Crystal record: Na2Ga2Se3Te (C2)

Na2Ga2Se3Te was modelled from Ag2Ga2Se3Te (C2) by replacing Ag by Na.

Our DFT code relaxed the cell in HSE06, with our DFT code's soft PAW datasets, plane waves to 420 eV, Gaussian smearing of 0.02 eV, and energies, forces and stresses corrected to twice the k-points along each axis by r2SCAN's change. A copy was also relaxed with r2SCAN (our DFT code) and the machine-learned potential PET-OMat-S.

Computing times, on virtual CPUs of a shared Intel Xeon server
Method | k-points | One run
HSE06 (our DFT code) | 3×3×3 | 2.3 min on 1 CPU
r2SCAN (our DFT code) | 5×5×5 | 2.9 min on 1 CPU
LAK (VASP) | 5×5×5 | not given
SCAN0 (VASP) | 3×3×3 | not given
PET-OMat-S | n/a | under 1 s on 1 CPU
One run is the wall time to compute the 8-atom cell from scratch, at fixed geometry with those k-points, plus any analysis of its bands, orbitals and charges, which differs between methods. Semilocal runs correct the energies, forces and stresses of HSE06 (our DFT code) for a coarse k-mesh, and a single run's time leaves them out.

The cell's proportions changed by 34% as it relaxed. Spin-orbit coupling is left out of the properties listed below, though the crystal holds Te. The HSE06 k-mesh is coarse, which can put its gap about 0.05 eV off.

The crystal is monoclinic (C2). Its primitive cell in extended XYZ format, in Å:
8
Lattice="5.9289 -3.3266 -0.5552 5.9289 3.3266 -0.5552 -3.0854 0 6.0609" pbc="T T T"
Ga 6.261 -0.121 1.646
Ga 2.512 -0.121 3.304
Se 4.386 -1.392 2.475
Se 1.998 1.546 1.627
Se 6.774 1.546 3.324
Na -1.01 0.076 5.164
Na 9.782 0.076 -0.213
Te 5.929 1.254 -0.555

At 0 K, HSE06 finds no imaginary vibration at the zone centre, though PET-OMat-S finds a vibration that is very soft or unstable.

Property | HSE06 | r2SCAN | PET-OMat-S
Band gap (eV) | 2.68 | 2.30 | n/a
Formation energy (eV/atom) | −0.915 | −0.938 | −0.791
Volume per atom (Å³) | 28.46 | 28.06 | 29.33
Bulk modulus (GPa) | n/a | n/a | 26
Harmonic-mean electron mass (m_e) | n/a | 0.240 | n/a

In HSE06 the gap is direct. SCAN0 typically makes a semiconductor's gap 0.7 eV too wide. The hybrid SCAN0 in the program VASP disagrees on the band gap, giving 3.54 eV.